Relaxed structures: CoSi4

In CoSi4, one Si atom in 20 was replaced by Ge or In. All runs used one cell of 25 atoms, in which the atoms and the lattice relaxed.

CoSi4 (I4/mmm), relaxed in r2SCAN (our DFT code):
{"group": "I4/mmm", "cell": {"a": 3.721, "c": 10.059}, "sites": [["Co", "2a", 0, 0, 0], ["Si", "8g", 0, 0.5, 0.1329]]}

CoSi4 (I4/mmm), relaxed in PBEsol (our DFT code):
{"group": "I4/mmm", "cell": {"a": 3.709, "c": 10.061}, "sites": [["Co", "2a", 0, 0, 0], ["Si", "8g", 0, 0.5, 0.1332]]}

CoSi4 (I4/mmm), relaxed in BEEF-vdW (VASP):
{"group": "I4/mmm", "cell": {"a": 3.727, "c": 10.163}, "sites": [["Co", "2a", 0, 0, 0], ["Si", "8g", 0, 0.5, 0.1342]]}

CoSi4 (I4/mmm), relaxed in HSE06 (our DFT code):
{"group": "I4/mmm", "cell": {"a": 3.706, "c": 10.031}, "sites": [["Co", "2a", 0, 0, 0], ["Si", "8g", 0, 0.5, 0.1332]]}

Ge substituting for Si in CoSi4 (I4/mmm), 1 in 20, relaxed in r2SCAN (our DFT code):
25
Lattice="-1.8641 5.6011 5.0415 -5.5913 -1.8667 5.0415 5.5913 1.8667 5.0415" pbc="T T T"
Si -1.864 0 3.695
Si 0.004 1.858 3.698
Co -5.588 -1.861 5.047
Co -1.864 1.896 5.021
Co 1.861 1.861 5.047
Si -5.588 0.002 6.38
Ge -1.864 0 6.426
Si -3.739 1.936 6.374
Si 0.003 1.927 6.378
Si 3.727 1.867 6.385
Si -1.864 3.738 6.381
Si 1.863 3.73 6.381
Si -0.003 5.541 6.378
Si -3.725 1.857 8.734
Si 0.012 1.868 8.74
Si -5.596 3.744 8.739
Si -1.865 3.748 8.741
Si 1.865 3.72 8.741
Si -0.012 5.6 8.74
Si 3.725 5.611 8.734
Si -1.864 0 8.802
Co -3.728 3.705 10.062
Co 0 3.734 10.074
Si -1.852 3.666 11.415
Si -0.004 5.599 11.422

Ge substituting for Si in CoSi4 (I4/mmm), 1 in 20, relaxed in PBEsol (our DFT code):
25
Lattice="-1.8575 5.582 5.044 -5.5719 -1.8605 5.044 5.5719 1.8605 5.044" pbc="T T T"
Si -1.857 0 3.698
Si 0.002 1.852 3.697
Co -5.568 -1.854 5.05
Co -1.857 1.891 5.023
Co 1.854 1.854 5.05
Si -5.547 0.001 6.385
Ge -1.857 0 6.431
Si -3.727 1.93 6.378
Si 0.002 1.923 6.383
Si 3.715 1.861 6.393
Si -1.865 3.727 6.386
Si 1.865 3.716 6.386
Si -0.002 5.519 6.383
Si -3.715 1.849 8.735
Si 0.004 1.861 8.742
Si -5.575 3.73 8.741
Si -1.859 3.732 8.742
Si 1.858 3.711 8.742
Si -0.005 5.581 8.742
Si 3.714 5.593 8.735
Si -1.857 0 8.807
Co -3.715 3.692 10.067
Co 0 3.721 10.079
Si -1.845 3.652 11.423
Si -0.025 5.581 11.429

Ge substituting for Si in CoSi4 (I4/mmm), 1 in 20, relaxed in BEEF-vdW (VASP):
25
Lattice="-1.868 5.6121 5.0992 -5.6025 -1.8702 5.0992 5.6025 1.8702 5.0992" pbc="T T T"
Si -1.868 0 3.726
Si 0.004 1.862 3.726
Co -5.598 -1.862 5.107
Co -1.867 1.905 5.075
Co 1.863 1.862 5.107
Si -5.583 0.002 6.466
Ge -1.868 0 6.511
Si 0.003 1.945 6.464
Si 3.735 1.87 6.47
Si -3.75 1.958 6.458
Si -1.874 3.748 6.468
Si 1.874 3.735 6.468
Si -0.004 5.538 6.464
Si -3.734 1.856 8.818
Si 0.009 1.871 8.827
Si 1.869 3.727 8.829
Si -5.608 3.751 8.825
Si -1.869 3.755 8.829
Si -0.01 5.611 8.827
Si 3.734 5.626 8.818
Si -1.868 0 8.902
Co -3.736 3.707 10.175
Co 0 3.741 10.188
Si -1.853 3.655 11.557
Si -0.02 5.61 11.565

Ge substituting for Si in CoSi4 (I4/mmm), 1 in 20, relaxed in HSE06 (our DFT code):
25
Lattice="-1.8563 5.5792 5.0262 -5.5691 -1.8598 5.0262 5.5691 1.8598 5.0262" pbc="T T T"
Si -1.856 0 3.684
Si 0.003 1.851 3.684
Co -5.566 -1.855 5.031
Co -1.857 1.888 5.006
Co 1.853 1.855 5.031
Si -5.554 0 6.363
Ge -1.856 0 6.407
Si -3.725 1.93 6.356
Si 0.002 1.919 6.36
Si 3.713 1.86 6.369
Si -1.859 3.724 6.363
Si 1.859 3.715 6.363
Si -0.002 5.52 6.36
Si -3.711 1.85 8.704
Si 0.011 1.861 8.712
Si -5.572 3.728 8.71
Si -1.857 3.731 8.712
Si 1.857 3.709 8.712
Si -0.011 5.578 8.712
Si 3.711 5.589 8.704
Si -1.856 0 8.774
Co -3.712 3.691 10.032
Co 0 3.72 10.045
Si -1.844 3.65 11.382
Si -0.015 5.579 11.389

In substituting for Si in CoSi4 (I4/mmm), 1 in 20, relaxed in r2SCAN (our DFT code):
25
Lattice="-1.8629 5.6516 5.0875 -5.6084 -1.8905 5.0875 5.6084 1.8905 5.0875" pbc="T T T"
Si -1.869 -0.002 3.747
Si 0.018 1.878 3.724
Co -1.862 2.005 5.006
Co -5.595 -1.858 5.126
Co 1.858 1.854 5.126
Si -5.584 0.01 6.441
Si -0.003 2.031 6.434
Si -3.754 2.07 6.405
Si 1.87 3.747 6.435
Si -1.862 3.791 6.435
Si 0.011 5.507 6.434
In -1.869 -0.002 6.526
Si 3.74 1.888 6.465
Si -3.722 1.82 8.783
Si 0.069 1.891 8.825
Si -5.618 3.769 8.812
Si -1.868 3.783 8.812
Si 1.875 3.755 8.812
Si -0.061 5.647 8.825
Si 3.73 5.718 8.783
Si -1.869 -0.002 9.011
Co -3.739 3.643 10.094
Co 0.004 3.769 10.154
Si -1.846 3.578 11.493
Si -0.017 5.638 11.529

In substituting for Si in CoSi4 (I4/mmm), 1 in 20, relaxed in PBEsol (our DFT code):
25
Lattice="-1.8553 5.6302 5.0854 -5.5844 -1.883 5.0854 5.5844 1.883 5.0854" pbc="T T T"
Si 0.011 1.872 3.719
Si -1.861 -0.002 3.752
Co -1.856 1.996 5.007
Co -5.569 -1.85 5.121
Co 1.847 1.847 5.121
Si -5.513 0.009 6.439
Si -0.006 2.021 6.433
Si -3.741 2.055 6.404
Si 1.876 3.73 6.433
Si -1.869 3.78 6.433
Si 0.013 5.488 6.433
In -1.861 -0.002 6.53
Si 3.724 1.881 6.471
Si -3.718 1.816 8.776
Si 0.048 1.883 8.817
Si -1.858 3.749 8.804
Si -5.588 3.754 8.805
Si 1.865 3.76 8.804
Si -0.041 5.626 8.817
Si 3.725 5.694 8.776
Si -1.861 -0.002 9.007
Co -3.721 3.631 10.092
Co 0.004 3.755 10.15
Si -1.836 3.572 11.49
Si -0.064 5.618 11.525

In substituting for Si in CoSi4 (I4/mmm), 1 in 20, relaxed in BEEF-vdW (VASP):
25
Lattice="-1.8663 5.6671 5.1352 -5.6251 -1.8979 5.1352 5.6251 1.8979 5.1352" pbc="T T T"
Si 0.018 1.886 3.746
Si -1.874 -0.003 3.772
Co -1.866 2.016 5.05
Co -5.608 -1.86 5.178
Co 1.859 1.855 5.178
Si -5.574 0.009 6.514
Si 3.751 1.895 6.537
Si -3.77 2.094 6.476
Si -0.004 2.057 6.509
Si -1.877 3.806 6.509
Si 1.887 3.754 6.509
Si 0.015 5.503 6.509
In -1.874 -0.003 6.594
Si -3.736 1.817 8.849
Si 3.747 5.742 8.849
Si 0.069 1.896 8.894
Si -5.633 3.776 8.881
Si -1.87 3.79 8.883
Si 1.88 3.77 8.883
Si -0.058 5.663 8.894
Si -1.874 -0.003 9.098
Co -3.748 3.646 10.185
Co 0.005 3.78 10.247
Si -1.845 3.568 11.611
Si -0.04 5.653 11.649

In substituting for Si in CoSi4 (I4/mmm), 1 in 20, relaxed in HSE06 (our DFT code):
25
Lattice="-1.8544 5.6278 5.0745 -5.5828 -1.8826 5.0745 5.5828 1.8826 5.0745" pbc="T T T"
Si -1.86 -0.002 3.737
Si 0.013 1.868 3.712
Co -1.854 1.998 4.996
Co -5.569 -1.854 5.112
Co 1.848 1.85 5.112
Si -5.536 0.006 6.427
Si -0.004 2.024 6.421
Si -3.741 2.066 6.392
Si 1.866 3.73 6.42
Si -1.858 3.776 6.42
Si 0.012 5.483 6.421
In -1.86 -0.002 6.511
Si 3.723 1.881 6.451
Si -3.705 1.816 8.756
Si 0.063 1.883 8.8
Si -5.588 3.756 8.787
Si -1.86 3.753 8.786
Si 1.868 3.753 8.786
Si -0.055 5.624 8.8
Si 3.713 5.69 8.756
Si -1.86 -0.002 8.987
Co -3.721 3.626 10.071
Co 0.004 3.753 10.128
Si -1.834 3.558 11.467
Si -0.039 5.618 11.502
